Relaxed structures: FeCoZn

The outermost plane of Co on both faces of a (110) film of FeCoZn was replaced by Ni, Rh or Ir. The film has 15 atoms in its cell. They relaxed, at the in-plane lattice that an earlier step gave it.

A (110) film of FeCoZn, about 10 Å thick, spin-polarized, relaxed in PBEsol:
15
Lattice="4.6806 -0.0001 0 -1.7458 3.6463 0 0 0 21.0853" pbc="T T F"
Zn 1.373 0.658 6.33
Fe 3.78 1.81 6.528
Co 1.823 3.114 6.601
Fe 0.025 0.012 8.483
Co 2.694 1.29 8.505
Zn 0.497 2.479 8.549
Zn 1.377 0.659 10.543
Fe 3.801 1.82 10.543
Co 1.862 3.133 10.543
Zn 0.497 2.479 12.536
Fe 0.025 0.012 12.603
Co 2.694 1.29 12.58
Co 1.823 3.114 14.484
Fe 3.78 1.81 14.558
Zn 1.373 0.658 14.755

A (110) film of FeCoZn, about 10 Å thick, with Ni for the outermost Co, spin-polarized, relaxed in PBEsol:
15
Lattice="4.6806 -0.0001 0 -1.7458 3.6463 0 0 0 21.4248" pbc="T T F"
Zn 1.371 0.657 6.5
Fe 3.79 1.815 6.741
Ni 1.763 3.085 6.76
Fe 0.05 0.024 8.662
Co 2.689 1.288 8.664
Zn 0.512 2.486 8.743
Zn 1.387 0.664 10.712
Fe -0.871 1.824 10.712
Co 1.877 3.14 10.712
Zn 0.512 2.486 12.681
Fe 0.05 0.024 12.763
Co 2.689 1.288 12.76
Fe 3.79 1.815 14.684
Ni 1.763 3.085 14.665
Zn 1.371 0.657 14.925

A (110) film of FeCoZn, about 10 Å thick, with Rh for the outermost Co, spin-polarized, relaxed in PBEsol:
15
Lattice="4.6806 -0.0001 0 -1.7458 3.6463 0 0 0 21.4248" pbc="T T F"
Zn 1.304 0.624 6.375
Fe -0.842 1.838 6.685
Rh 1.738 3.073 6.667
Fe 0.058 0.028 8.67
Co 2.708 1.297 8.651
Zn 0.509 2.485 8.757
Zn 1.406 0.673 10.712
Fe -0.867 1.826 10.712
Co 1.894 3.148 10.712
Zn 0.509 2.485 12.668
Fe 0.058 0.028 12.754
Co 2.708 1.297 12.774
Fe -0.842 1.838 14.74
Rh 1.738 3.073 14.758
Zn 1.304 0.624 15.05

A (110) film of FeCoZn, about 10 Å thick, with Ir for the outermost Co, spin-polarized, relaxed in PBEsol:
15
Lattice="4.6806 -0.0001 0 -1.7458 3.6463 0 0 0 21.4248" pbc="T T F"
Zn 1.301 0.623 6.265
Fe -0.845 1.837 6.638
Ir 1.741 3.075 6.684
Co 2.715 1.3 8.637
Fe 0.065 0.031 8.678
Zn 0.496 2.478 8.762
Zn 1.414 0.677 10.712
Fe -0.869 1.825 10.712
Co 1.894 3.148 10.712
Fe 0.065 0.031 12.747
Zn 0.496 2.478 12.662
Co 2.715 1.3 12.787
Ir 1.741 3.075 14.741
Fe -0.845 1.837 14.787
Zn 1.301 0.623 15.16
